Relaxed structures: CoAl2

Films of CoAl2 with (10-10) faces were cut to different thicknesses. Each has the bulk's composition, and bare surfaces. The in-plane lattice was held at the bulk's, and all atoms relaxed.

The (10-10) surface of CoAl2 (P-3m1), 4.8 Å film, spin-polarized, relaxed in PBE (VASP):
12
Lattice="2.7487 0 0 0 12.9577 0 0 0 16.9676" pbc="T T F"
Al 1.374 10.285 6.705
Co 0 12.298 6.687
Al 0 7.929 7.071
Al 0 5.296 7.42
Al 1.374 2.878 7.557
Co 0 1.011 8.309
Co 1.374 11.946 8.659
Al 0 10.08 9.41
Al 1.374 7.661 9.548
Al 1.374 5.029 9.896
Co 1.374 0.66 10.281
Al 0 2.673 10.262

The (10-10) surface of CoAl2 (P-3m1), 7.1 Å film, spin-polarized, relaxed in PBE (VASP):
18
Lattice="2.7487 0 0 0 12.9577 0 0 0 19.3482" pbc="T T F"
Al 0 5.119 6.549
Co 0 12.024 6.928
Al 1.374 10.018 6.986
Al 1.374 2.741 7.306
Al 0 7.628 7.763
Co 0 1 8.33
Co 1.374 12.033 8.9
Al 1.374 5.254 9.035
Al 0 10.023 9.478
Al 0 2.935 9.87
Al 1.374 7.704 10.313
Co 1.374 0.925 10.448
Co 0 11.958 11.018
Al 0 5.329 11.585
Al 1.374 10.217 12.042
Co 0 0.934 12.421
Al 1.374 2.94 12.362
Al 0 7.838 12.799

The (10-10) surface of CoAl2 (P-3m1), 9.5 Å film, spin-polarized, relaxed in PBE (VASP):
24
Lattice="2.7487 0 0 0 12.9577 0 0 0 21.7288" pbc="T T F"
Al 0 4.828 6.359
Al 1.374 9.587 6.799
Al 1.374 2.549 7.303
Co 0 11.5 7.284
Al 0 7.304 7.64
Co 0 0.868 8.42
Al 1.374 5.116 8.901
Co 1.374 11.988 9.141
Al 0 9.934 9.349
Al 0 2.887 9.884
Al 1.374 7.609 10.227
Co 1.374 0.966 10.55
Co 0 11.991 11.178
Al 0 5.349 11.502
Al 1.374 10.071 11.844
Al 1.374 3.024 12.38
Co 0 0.97 12.587
Al 0 7.842 12.828
Co 1.374 12.089 13.308
Al 1.374 5.654 14.089
Co 1.374 1.457 14.444
Al 0 10.409 14.426
Al 0 3.371 14.929
Al 1.374 8.129 15.37
